Relaxed structures: BaNb2O6

Biaxial strain was applied to BaNb2O6 in the (010) plane. Positive strain is tensile. The atoms and the rest of the lattice relaxed, so that the only stress is the imposed one.

BaNb2O6 (Pmma), -1.6% biaxial strain in the (010) plane, relaxed in r2SCAN (VASP):
{"group": "Pmma", "cell": {"a": 10.338, "b": 3.939, "c": 6.061}, "sites": [["Ba", "2e", 0.25, 0, 0.1832], ["Nb", "4j", 0.079, 0.5, 0.7144], ["O", "2b", 0, 0.5, 0], ["O", "2f", 0.25, 0.5, 0.8548], ["O", "4i", 0.0878, 0, 0.7183], ["O", "4j", 0.109, 0.5, 0.3937]]}

BaNb2O6 (Pmma), -1.6% biaxial strain in the (010) plane, relaxed in PBEsol (VASP):
{"group": "Pmma", "cell": {"a": 10.291, "b": 3.922, "c": 6.022}, "sites": [["Ba", "2e", 0.25, 0, 0.1836], ["Nb", "4j", 0.0798, 0.5, 0.7141], ["O", "2b", 0, 0.5, 0], ["O", "2f", 0.25, 0.5, 0.8604], ["O", "4i", 0.0905, 0, 0.7164], ["O", "4j", 0.1091, 0.5, 0.3912]]}

BaNb2O6 (Pmma), -0.8% biaxial strain in the (010) plane, relaxed in r2SCAN (VASP):
{"group": "Pmma", "cell": {"a": 10.422, "b": 3.93, "c": 6.11}, "sites": [["Ba", "2e", 0.25, 0, 0.1827], ["Nb", "4j", 0.0782, 0.5, 0.7146], ["O", "2b", 0, 0.5, 0], ["O", "2f", 0.25, 0.5, 0.8495], ["O", "4i", 0.0865, 0, 0.7195], ["O", "4j", 0.1083, 0.5, 0.3952]]}

BaNb2O6 (Pmma), -0.8% biaxial strain in the (010) plane, relaxed in PBEsol (VASP):
{"group": "Pmma", "cell": {"a": 10.375, "b": 3.915, "c": 6.071}, "sites": [["Ba", "2e", 0.25, 0, 0.1828], ["Nb", "4j", 0.0789, 0.5, 0.7144], ["O", "2b", 0, 0.5, 0], ["O", "2f", 0.25, 0.5, 0.855], ["O", "4i", 0.0892, 0, 0.7177], ["O", "4j", 0.1084, 0.5, 0.3928]]}

BaNb2O6 (Pmma), +0.8% biaxial strain in the (010) plane, relaxed in r2SCAN (VASP):
{"group": "Pmma", "cell": {"a": 10.59, "b": 3.916, "c": 6.209}, "sites": [["Ba", "2e", 0.25, 0, 0.1839], ["Nb", "4j", 0.0769, 0.5, 0.7151], ["O", "2b", 0, 0.5, 0], ["O", "2f", 0.25, 0.5, 0.839], ["O", "4i", 0.084, 0, 0.7216], ["O", "4j", 0.1068, 0.5, 0.3981]]}

BaNb2O6 (Pmma), +0.8% biaxial strain in the (010) plane, relaxed in PBEsol (VASP):
{"group": "Pmma", "cell": {"a": 10.542, "b": 3.901, "c": 6.169}, "sites": [["Ba", "2e", 0.25, 0, 0.183], ["Nb", "4j", 0.0774, 0.5, 0.7149], ["O", "2b", 0, 0.5, 0], ["O", "2f", 0.25, 0.5, 0.844], ["O", "4i", 0.0863, 0, 0.7203], ["O", "4j", 0.1071, 0.5, 0.3959]]}

BaNb2O6 (Pmma), +1.6% biaxial strain in the (010) plane, relaxed in r2SCAN (VASP):
{"group": "Pmma", "cell": {"a": 10.674, "b": 3.909, "c": 6.258}, "sites": [["Ba", "2e", 0.25, 0, 0.1864], ["Nb", "4j", 0.0764, 0.5, 0.7155], ["O", "2b", 0, 0.5, 0], ["O", "2f", 0.25, 0.5, 0.8336], ["O", "4i", 0.0827, 0, 0.7225], ["O", "4j", 0.1061, 0.5, 0.3996]]}

BaNb2O6 (Pmma), +1.6% biaxial strain in the (010) plane, relaxed in PBEsol (VASP):
{"group": "Pmma", "cell": {"a": 10.626, "b": 3.895, "c": 6.218}, "sites": [["Ba", "2e", 0.25, 0, 0.185], ["Nb", "4j", 0.0768, 0.5, 0.7152], ["O", "2b", 0, 0.5, 0], ["O", "2f", 0.25, 0.5, 0.8384], ["O", "4i", 0.0849, 0, 0.7213], ["O", "4j", 0.1063, 0.5, 0.3975]]}

BaNb2O6 (Pmma), +1.6% biaxial strain in the (010) plane, other dimensions held, relaxed in r2SCAN (VASP):
{"group": "Pmma", "cell": {"a": 10.674, "b": 3.923, "c": 6.258}, "sites": [["Ba", "2e", 0.25, 0, 0.1875], ["Nb", "4j", 0.0764, 0.5, 0.7155], ["O", "2b", 0, 0.5, 0], ["O", "2f", 0.25, 0.5, 0.8331], ["O", "4i", 0.0822, 0, 0.7225], ["O", "4j", 0.1061, 0.5, 0.3998]]}

BaNb2O6 (Pmma), +1.6% biaxial strain in the (010) plane, other dimensions held, relaxed in PBEsol (VASP):
{"group": "Pmma", "cell": {"a": 10.626, "b": 3.908, "c": 6.218}, "sites": [["Ba", "2e", 0.25, 0, 0.1861], ["Nb", "4j", 0.0767, 0.5, 0.7153], ["O", "2b", 0, 0.5, 0], ["O", "2f", 0.25, 0.5, 0.8378], ["O", "4i", 0.0843, 0, 0.7214], ["O", "4j", 0.1064, 0.5, 0.3977]]}
